Mg2CdHg3S6 (Cm)

This crystal was built from CdHgS2 (R3m; itself made from CdS by substitution) by replacing 66.7% of the Cd by Mg in an ordered pattern.

We optimised the atoms and lattice with plane-wave r2SCAN in our DFT code, keeping the symmetry. We then ran the hybrid HSE06@PBE (GPAW) on the result. For comparison we relaxed it with PBEsol (our DFT code).

Computing times, on virtual CPUs of a shared Intel Xeon (Granite Rapids) server
Method | k-points | One run
r2SCAN (our DFT code) | 4×4×4 | 4.4 min on 1 CPU
PBEsol (our DFT code) | 4×4×4 | 2.3 min on 1 CPU
SCAN (VASP) | 4×4×4 | not given
HSE06@PBE (GPAW) | 2×2×2 | not given
One run is the wall time to compute the 12-atom cell from scratch, at fixed geometry with those k-points, plus any analysis of its bands, orbitals and charges, which differs between methods.

Spin-orbit coupling is left out of the properties listed below, though the crystal holds Hg. The formation energy's elemental references include the S8 molecule.

Property | Method and value
Band gap (eV) | r2SCAN gives 0.96, HSE06@PBE gives 1.53, PBEsol gives 0.54
Formation energy (eV/atom) | r2SCAN gives −0.800, PBEsol gives −0.675
Volume per atom (Å³) | r2SCAN gives 24.75, PBEsol gives 24.26
Bulk modulus (GPa) | PBEsol gives 59
Harmonic-mean electron mass (m_e) | r2SCAN gives 0.123, PBEsol gives 0.080
Harmonic-mean hole mass (m_e) | r2SCAN gives 0.31, PBEsol gives 0.22

In r2SCAN the gap is direct in this ordered cell; the valence edge is mainly S p; the conduction edge is mainly Hg s and S s.

At 0 K, r2SCAN finds no imaginary vibration at the zone centre.

The crystal is monoclinic, Cm (No. 8), with a = 7.153 Å, b = 12.391 Å, c = 7.112 Å, β = 109.6°. Its sites are S 4b (0.133, 0.3284, 0.386), 2a (0.120, 0, 0.385), 4b (0.121, 0.1660, 0.862), 2a (0.623, 0, 0.875); Cd 2a (0.499, 0, 0.495); Mg 4b (0.498, 0.3336, 0.495); Hg 4b (0.000, 0.3312, 0.003), 2a (0.002, 0, 0.003). Mg has 4 S at 2.46 to 2.47 Å; Cd has 4 S at 2.54 to 2.56 Å; Hg has 4 S at 2.55 to 2.56 Å.